Relaxed structures: SnGe2Si4

One point defect at a time was put into SnGe2Si4: Si-on-Ge antisite (next to 2 Ge and 2 Sn); Sn vacancy (next to 4 Si); Sn vacancy (next to 2 Ge and 2 Si). The perfect cell has 28 atoms. Its lattice was held, and the atoms relaxed.

SnGe2Si4 (Imm2), relaxed in r2SCAN (our DFT code):
{"group": "Imm2", "cell": {"a": 4.0, "b": 4.005, "c": 39.757}, "sites": [["Ge", "2a", 0, 0, 0.1737], ["Ge", "2b", 0, 0.5, 0.209], ["Ge", "2b", 0, 0.5, 0.3573], ["Ge", "2b", 0, 0.5, 0.6378], ["Si", "2a", 0, 0, 0.0372], ["Si", "2a", 0, 0, 0.3228], ["Si", "2a", 0, 0, 0.4713], ["Si", "2a", 0, 0, 0.6035], ["Si", "2a", 0, 0, 0.8915], ["Si", "2b", 0, 0.5, 0.0704], ["Si", "2b", 0, 0.5, 0.504], ["Si", "2b", 0, 0.5, 0.7901], ["Sn", "2a", 0, 0, 0.7502], ["Sn", "2b", 0, 0.5, 0.9313]]}

SnGe2Si4 (Imm2), relaxed in PBEsol (our DFT code):
{"group": "Imm2", "cell": {"a": 3.995, "b": 4.0, "c": 39.602}, "sites": [["Ge", "2a", 0, 0, 0.2089], ["Ge", "2a", 0, 0, 0.3575], ["Ge", "2a", 0, 0, 0.6373], ["Ge", "2b", 0, 0.5, 0.1734], ["Si", "2a", 0, 0, 0.0702], ["Si", "2a", 0, 0, 0.5042], ["Si", "2a", 0, 0, 0.7903], ["Si", "2b", 0, 0.5, 0.0372], ["Si", "2b", 0, 0.5, 0.3229], ["Si", "2b", 0, 0.5, 0.4716], ["Si", "2b", 0, 0.5, 0.603], ["Si", "2b", 0, 0.5, 0.8917], ["Sn", "2a", 0, 0, 0.9316], ["Sn", "2b", 0, 0.5, 0.7502]]}

SnGe2Si4 (Imm2), relaxed in LDA (CP2K):
{"group": "Imm2", "cell": {"a": 3.952, "b": 3.957, "c": 39.143}, "sites": [["Ge", "2a", 0, 0, 0.1739], ["Ge", "2b", 0, 0.5, 0.2093], ["Ge", "2b", 0, 0.5, 0.3573], ["Ge", "2b", 0, 0.5, 0.6382], ["Si", "2a", 0, 0, 0.0372], ["Si", "2a", 0, 0, 0.3227], ["Si", "2a", 0, 0, 0.4709], ["Si", "2a", 0, 0, 0.6038], ["Si", "2a", 0, 0, 0.8916], ["Si", "2b", 0, 0.5, 0.0705], ["Si", "2b", 0, 0.5, 0.5038], ["Si", "2b", 0, 0.5, 0.7898], ["Sn", "2a", 0, 0, 0.75], ["Sn", "2b", 0, 0.5, 0.9311]]}

A neutral Si-on-Ge antisite (next to 2 Ge and 2 Sn) in SnGe2Si4 (Imm2), 28-atom cell, relaxed in r2SCAN (our DFT code):
28
Lattice="-4.0051 3.9997 0 -4.0051 -3.9997 0 2.0025 1.9998 19.8784" pbc="T T T"
Si -2.003 -2 0.161
Si -2.003 2 0.163
Si -6.009 0 1.488
Si -2.001 0 1.488
Si -4.005 0 2.806
Si 0 0 2.815
Si -4.005 -1.994 4.13
Si -4.005 1.994 4.13
Ge -2.003 -2 5.496
Ge -2.003 2 5.496
Ge -6.031 0 6.928
Ge -1.979 0 6.928
Ge -4.005 0 8.315
Si 0 0 8.304
Sn -4.005 2.026 9.923
Sn 0 1.973 9.923
Si -2.003 -2 11.517
Si -2.003 2 11.516
Si -2.009 0 12.817
Si -1.996 3.999 12.817
Ge -4.005 0 14.201
Ge 0 0 14.189
Si -4.006 2.003 15.557
Si 0.001 1.997 15.557
Sn -2.003 -2 17.142
Sn -2.003 2 17.14
Si -2.003 0.001 18.736
Si -2.002 3.999 18.736

A neutral Si-on-Ge antisite (next to 2 Ge and 2 Sn) in SnGe2Si4 (Imm2), 28-atom cell, relaxed in PBEsol (our DFT code):
28
Lattice="-3.9999 3.9951 0 -3.9999 -3.9951 0 1.9999 1.9976 19.8011" pbc="T T T"
Si -2 -1.998 0.165
Si -2 1.998 0.167
Si -6.002 0.001 1.48
Si -1.998 -0.001 1.48
Si -4 0 2.788
Si 0 0 2.799
Si -4 -1.992 4.101
Si -4 1.992 4.101
Ge -2 -1.998 5.463
Ge -2 1.998 5.464
Ge -6.024 0 6.894
Ge -1.975 0 6.894
Ge -4 0 8.28
Si 0 0 8.27
Sn -4 2.026 9.886
Sn 0 1.97 9.886
Si -2 -1.998 11.476
Si -2 1.998 11.476
Si -2.007 0 12.77
Si -1.993 3.995 12.77
Ge 0 0 14.137
Ge -4 0 14.151
Si -4.001 2.001 15.502
Si 0.001 1.994 15.502
Sn -2 -1.998 17.085
Sn -2 1.998 17.082
Si -2.001 0.001 18.672
Si -1.999 3.994 18.672

A neutral Si-on-Ge antisite (next to 2 Ge and 2 Sn) in SnGe2Si4 (Imm2), 28-atom cell, relaxed in LDA (CP2K):
28
Lattice="-3.9569 3.9524 0 -3.9569 -3.9524 0 1.9784 1.9762 19.5717" pbc="T T T"
Si -1.978 -1.976 0.151
Si -1.978 1.976 0.153
Si -5.937 0 1.462
Si -1.976 0 1.462
Si -3.957 0 2.766
Si 0 0 2.775
Si -3.957 -1.971 4.075
Si -3.957 1.971 4.075
Ge -1.978 -1.976 5.424
Ge -1.978 1.976 5.424
Ge -5.956 0 6.83
Ge -1.958 0 6.83
Ge -3.957 0 8.196
Si 0 0 8.189
Sn -3.957 1.999 9.768
Sn 0 1.953 9.768
Si -1.978 -1.976 11.327
Si -1.978 1.976 11.327
Si -1.985 0 12.617
Si -1.972 3.952 12.617
Ge -3.957 0 13.981
Ge 0 0 13.969
Si -3.957 1.979 15.321
Si 0 1.973 15.321
Sn -1.978 -1.976 16.873
Sn -1.978 1.976 16.871
Si -1.979 0.001 18.431
Si -1.977 3.952 18.431

A neutral Sn vacancy (next to 2 Ge and 2 Si) in SnGe2Si4 (Imm2), 28-atom cell, relaxed in r2SCAN (our DFT code):
27
Lattice="-4.0051 3.9997 0 -4.0051 -3.9997 0 2.0025 1.9998 19.8784" pbc="T T T"
Si -2.007 -2.003 0.166
Si -1.998 2.003 0.166
Si -6.008 0 1.503
Si -2.003 0 1.498
Si -4.004 0.016 2.831
Si -4.006 3.984 2.831
Si -4.005 -2 4.122
Si -4.005 2 4.192
Ge -2.054 -2.003 5.533
Ge -1.951 2.003 5.533
Ge -6.008 0 7.001
Ge -2.003 0 6.985
Ge -3.996 0.389 8.427
Ge -4.014 3.611 8.427
Sn -4.005 -2 9.738
Si -2.071 -1.996 11.466
Si -1.934 1.996 11.466
Si -2.003 0 12.746
Si -2.003 4 12.739
Ge -4.006 0.013 14.161
Ge -4.005 3.987 14.161
Si 0 2 15.509
Si -4.005 2 15.551
Sn -2.011 -2.001 17.127
Sn -1.994 2.001 17.127
Si -2.003 0 18.728
Si -2.003 4 18.736

A neutral Sn vacancy (next to 2 Ge and 2 Si) in SnGe2Si4 (Imm2), 28-atom cell, relaxed in PBEsol (our DFT code):
27
Lattice="-3.9999 3.9951 0 -3.9999 -3.9951 0 1.9999 1.9976 19.8011" pbc="T T T"
Si -2.007 -1.993 0.163
Si -1.993 1.993 0.163
Si -6 0 1.505
Si -2 0 1.512
Si -4.001 0.021 2.851
Si -3.998 3.975 2.851
Si -4 -1.998 4.144
Si -4 1.998 4.235
Ge -2.06 -1.998 5.585
Ge -1.94 1.998 5.585
Ge -6 0 7.066
Ge -2 0 7.058
Ge -3.998 0.435 8.519
Ge -4.002 3.56 8.519
Sn -4 -1.998 9.819
Si -5.795 1.997 11.288
Si -2.205 1.998 11.288
Si -2 0 12.593
Si -2 3.995 12.594
Ge -3.998 -0.037 14.021
Ge -0.002 0.037 14.021
Si -4 1.998 15.375
Si 0 1.998 15.433
Sn -5.98 1.994 17.019
Sn -2.02 2.001 17.019
Si -2 0 18.633
Si -2 3.995 18.646

A neutral Sn vacancy (next to 2 Ge and 2 Si) in SnGe2Si4 (Imm2), 28-atom cell, relaxed in LDA (CP2K):
27
Lattice="-3.9569 3.9524 0 -3.9569 -3.9524 0 1.9784 1.9762 19.5717" pbc="T T T"
Si -1.984 -1.974 0.152
Si -1.972 1.974 0.152
Si -5.935 0 1.484
Si -1.978 0 1.487
Si -3.957 0.019 2.817
Si -3.957 3.934 2.817
Si -3.957 -1.976 4.103
Si -3.957 1.976 4.184
Ge -2.035 -1.979 5.519
Ge -1.922 1.979 5.519
Ge -5.935 0 6.976
Ge -1.978 0 6.959
Ge -3.948 0.397 8.399
Ge -3.966 3.556 8.399
Sn -3.957 -1.976 9.681
Si -5.801 1.981 11.172
Si -2.112 1.971 11.172
Si -1.978 0 12.473
Si -1.978 3.952 12.465
Ge -3.957 -0.025 13.877
Ge 0 0.025 13.877
Si -3.957 1.976 15.23
Si 0 1.976 15.26
Sn -5.924 1.974 16.824
Sn -1.989 1.978 16.824
Si -1.978 0 18.403
Si -1.978 3.952 18.413
